Relaxed structures: Ir2PtCu2Al3

In Ir2PtCu2Al3, one Pt atom in 4 was replaced by Mn, Fe or Zn. All runs used one cell of 32 atoms, in which the atoms and the lattice relaxed.

Ir2PtCu2Al3 (Cmm2), relaxed in PBE:
{"group": "Cmm2", "cell": {"a": 5.54, "b": 7.267, "c": 5.527}, "sites": [["Al", "2a", 0, 0, 0.2113], ["Al", "4c", 0.25, 0.25, 0.5136], ["Cu", "4c", 0.25, 0.25, 0.0085], ["Ir", "2a", 0, 0, 0.7155], ["Ir", "2b", 0, 0.5, 0.2632], ["Pt", "2b", 0, 0.5, 0.7658]]}

Ir2PtCu2Al3 (Cmm2), relaxed in r2SCAN:
{"group": "Cmm2", "cell": {"a": 5.53, "b": 7.116, "c": 5.506}, "sites": [["Al", "2a", 0, 0, 0.2146], ["Al", "4c", 0.25, 0.25, 0.5132], ["Cu", "4c", 0.25, 0.25, 0.0076], ["Ir", "2a", 0, 0, 0.7203], ["Ir", "2b", 0, 0.5, 0.2599], ["Pt", "2b", 0, 0.5, 0.7634]]}

Mn substituting for Pt in Ir2PtCu2Al3 (Cmm2), 1 in 4, spin-polarized, relaxed in PBE:
{"group": "Fmm2", "cell": {"a": 10.812, "b": 15.147, "c": 10.861}, "sites": [["Al", "8c", 0, 0.2489, 0.8493], ["Al", "8d", 0.2498, 0, 0.3488], ["Al", "16e", 0.1251, 0.1236, 0.0067], ["Al", "16e", 0.1266, 0.1306, 0.5046], ["Cu", "16e", 0.1243, 0.1234, 0.2558], ["Cu", "16e", 0.1251, 0.1251, 0.7531], ["Ir", "4a", 0, 0, 0.406], ["Ir", "4a", 0, 0, 0.8842], ["Ir", "8b", 0.25, 0.25, 0.3841], ["Ir", "8c", 0, 0.2479, 0.1037], ["Ir", "8d", 0.2394, 0, 0.5981], ["Mn", "4a", 0, 0, 0.6473], ["Pt", "4a", 0, 0, 0.1396], ["Pt", "8b", 0.25, 0.25, 0.1369]]}

Mn substituting for Pt in Ir2PtCu2Al3 (Cmm2), 1 in 4, spin-polarized, relaxed in r2SCAN:
{"group": "Fmm2", "cell": {"a": 10.763, "b": 14.936, "c": 10.803}, "sites": [["Al", "8c", 0, 0.2489, 0.8504], ["Al", "8d", 0.2498, 0, 0.8503], ["Al", "16e", 0.125, 0.1242, 0.0065], ["Al", "16e", 0.1271, 0.1311, 0.5038], ["Cu", "16e", 0.1244, 0.1231, 0.2553], ["Cu", "16e", 0.1259, 0.1254, 0.7532], ["Ir", "4a", 0, 0, 0.4056], ["Ir", "4a", 0, 0, 0.885], ["Ir", "8b", 0.25, 0.25, 0.3824], ["Ir", "8c", 0, 0.2482, 0.1059], ["Ir", "8d", 0.2402, 0, 0.5988], ["Mn", "4a", 0, 0, 0.6471], ["Pt", "4a", 0, 0, 0.1396], ["Pt", "8b", 0.25, 0.25, 0.1358]]}

Fe substituting for Pt in Ir2PtCu2Al3 (Cmm2), 1 in 4, spin-polarized, relaxed in PBE:
{"group": "Fmm2", "cell": {"a": 10.781, "b": 15.196, "c": 10.825}, "sites": [["Al", "8c", 0, 0.2488, 0.8488], ["Al", "8d", 0.2485, 0, 0.349], ["Al", "16e", 0.1253, 0.1229, 0.0066], ["Al", "16e", 0.1263, 0.1307, 0.5053], ["Cu", "16e", 0.1242, 0.1234, 0.2559], ["Cu", "16e", 0.1243, 0.1245, 0.7524], ["Fe", "4a", 0, 0, 0.6477], ["Ir", "4a", 0, 0, 0.4078], ["Ir", "4a", 0, 0, 0.8824], ["Ir", "8b", 0.25, 0.25, 0.3845], ["Ir", "8c", 0, 0.2472, 0.1028], ["Ir", "8d", 0.2375, 0, 0.5985], ["Pt", "4a", 0, 0, 0.139], ["Pt", "8b", 0.25, 0.25, 0.1375]]}

Fe substituting for Pt in Ir2PtCu2Al3 (Cmm2), 1 in 4, spin-polarized, relaxed in r2SCAN:
{"group": "Fmm2", "cell": {"a": 10.716, "b": 15.023, "c": 10.751}, "sites": [["Al", "8c", 0, 0.2489, 0.85], ["Al", "8d", 0.2488, 0, 0.35], ["Al", "16e", 0.1252, 0.1232, 0.0064], ["Al", "16e", 0.1267, 0.1312, 0.5046], ["Cu", "16e", 0.1243, 0.1232, 0.2554], ["Cu", "16e", 0.1246, 0.1251, 0.7525], ["Fe", "4a", 0, 0, 0.6473], ["Ir", "4a", 0, 0, 0.4081], ["Ir", "4a", 0, 0, 0.8823], ["Ir", "8b", 0.25, 0.25, 0.3832], ["Ir", "8c", 0, 0.2473, 0.1044], ["Ir", "8d", 0.2374, 0, 0.5997], ["Pt", "4a", 0, 0, 0.1389], ["Pt", "8b", 0.25, 0.25, 0.1366]]}

Zn substituting for Pt in Ir2PtCu2Al3 (Cmm2), 1 in 4, relaxed in PBE:
{"group": "Fmm2", "cell": {"a": 10.774, "b": 15.203, "c": 10.863}, "sites": [["Al", "8c", 0, 0.2482, 0.8474], ["Al", "8d", 0.2478, 0, 0.3495], ["Al", "16e", 0.1253, 0.1236, 0.0064], ["Al", "16e", 0.1268, 0.1317, 0.5035], ["Cu", "16e", 0.1242, 0.1234, 0.2558], ["Cu", "16e", 0.1262, 0.1247, 0.7529], ["Ir", "4a", 0, 0, 0.41], ["Ir", "4a", 0, 0, 0.8877], ["Ir", "8b", 0.25, 0.25, 0.3841], ["Ir", "8c", 0, 0.2473, 0.1031], ["Ir", "8d", 0.2387, 0, 0.5965], ["Pt", "4a", 0, 0, 0.1412], ["Pt", "8b", 0.25, 0.25, 0.1374], ["Zn", "4a", 0, 0, 0.6509]]}

Zn substituting for Pt in Ir2PtCu2Al3 (Cmm2), 1 in 4, relaxed in r2SCAN:
{"group": "Fmm2", "cell": {"a": 10.713, "b": 14.993, "c": 10.788}, "sites": [["Al", "8c", 0, 0.2482, 0.8488], ["Al", "8d", 0.2479, 0, 0.3508], ["Al", "16e", 0.1254, 0.1238, 0.0062], ["Al", "16e", 0.1268, 0.132, 0.5033], ["Cu", "16e", 0.1243, 0.1231, 0.2554], ["Cu", "16e", 0.126, 0.1247, 0.7525], ["Ir", "4a", 0, 0, 0.4099], ["Ir", "4a", 0, 0, 0.8866], ["Ir", "8b", 0.25, 0.25, 0.3827], ["Ir", "8c", 0, 0.2474, 0.105], ["Ir", "8d", 0.2384, 0, 0.5977], ["Pt", "4a", 0, 0, 0.1405], ["Pt", "8b", 0.25, 0.25, 0.1365], ["Zn", "4a", 0, 0, 0.6503]]}
